Hf2ZrPbO8 (P-42m)

Hf2ZrPbO8 was derived from Zr3SnO8 (P-43m) by replacing 66.7% of the Zr by Hf in an ordered pattern, then replacing Sn by Pb.

Structure relaxed by r2SCAN in the program VASP. Also run on that structure: the hybrid HSE06 (VASP). Relaxed separately: PBEsol (GPAW).

Computing times, on virtual CPUs of a shared Intel Xeon server
Method | k-points | One run
r2SCAN (VASP) | 7×7×7 | not given
PBEsol (GPAW) | 7×7×7 | 3.8 min on 4 CPUs
TPSS (VASP) | 7×7×7 | not given
mBEEF (VASP) | 7×7×7 | not given
HSE06 (VASP) | 4×4×4 | not given
DD-PBE0 (VASP) | 4×4×4 | not given
HSE06+BSE (VASP) | 5×5×5 | not given
One run is the wall time to compute the 12-atom cell from scratch, at fixed geometry with those k-points, plus any analysis of its bands, orbitals and charges, which differs between methods. One run of DD-PBE0 (VASP) leaves out the run for its permittivity. The time of a method with +BSE in its name includes its semilocal bands and screening, but not the run whose gap it borrows.

A machine-learned potential finds that this structure, once disturbed, distorts and gains at least 21 meV per atom. Spin-orbit coupling is left out of the properties listed below, though the crystal holds Pb. Optical values are for the mean permittivity over polarisations, from direct transitions, broadened by 0.1 eV or more, and lack excitons, local fields and phonons. They have a k-mesh of their own (12×12×12), which can leave them a few per cent off. For HSE06 they come from the transitions of r2SCAN, all moved by the difference between the direct gaps, which can jump by a few tenths of an eV where that gap changes its k-point or its bands. The onset of absorption is not the band gap. In tests on known crystals, it was typically 23% too low in PBEsol and 8% too low in r2SCAN, but 9% too high with the hybrid HSE06. In tests on transparent crystals, the index at 589 nm was typically 11% too high in PBEsol and 6% too high in r2SCAN, and 3 or 4% off with the hybrid HSE06.

Property | Method and value
Band gap (eV) | r2SCAN gives 2.84, HSE06 gives 3.82, PBEsol gives 2.42
Formation energy (eV/atom) | r2SCAN gives −3.094, PBEsol gives −2.850
Volume per atom (Å³) | r2SCAN gives 11.35, PBEsol gives 11.31
Onset of strong absorption (10 per μm), in eV | r2SCAN gives 3.26, HSE06 gives 4.17, PBEsol gives 2.82
Reflectance at 589 nm (%) | r2SCAN gives 17.3, HSE06 gives 15.0, PBEsol gives 19.8
Refractive index at 589 nm | r2SCAN gives 2.43, HSE06 gives 2.26, PBEsol gives 2.60

In r2SCAN the gap is direct; the valence edge is mainly O p; the conduction edge is mainly O p and Pb s. Excitons were added by the Bethe-Salpeter equation (HSE06+BSE, in VASP), on r2SCAN bands moved rigidly to the gap of HSE06. The equation's k-mesh and limited bands can put its refractive index 5% off, or 10% near the absorption edge. HSE06's gap is often 1 to 3 eV too narrow in a wide-gap crystal, and about 1 eV in a thin film, which puts the excitons too low by as much, and an index up to 15% too high. In HSE06+BSE, the mean refractive index at 589 nm is 2.37.

At 0 K, the machine-learned potential PET-OMat-S finds it unstable, with imaginary vibration at the zone centre (down to 102i cm⁻¹).

{"space_group": "P-42m (No. 111)", "abc_angstrom": [5.149, 5.149, 5.137], "angles": [90, 90, 90], "sites": [["O", "4n", 0.2262, 0.2262, 0.2438], ["O", "4n", 0.2885, 0.7115, 0.2814], ["Hf", "2f", 0, 0.5, 0.5], ["Zr", "1d", 0.5, 0.5, 0], ["Pb", "1a", 0, 0, 0]]}

Hf has 8 O at 2.16 to 2.25 Å; Zr has 8 O at 2.11 to 2.35 Å; Pb has 8 O at 2.07 to 2.55 Å.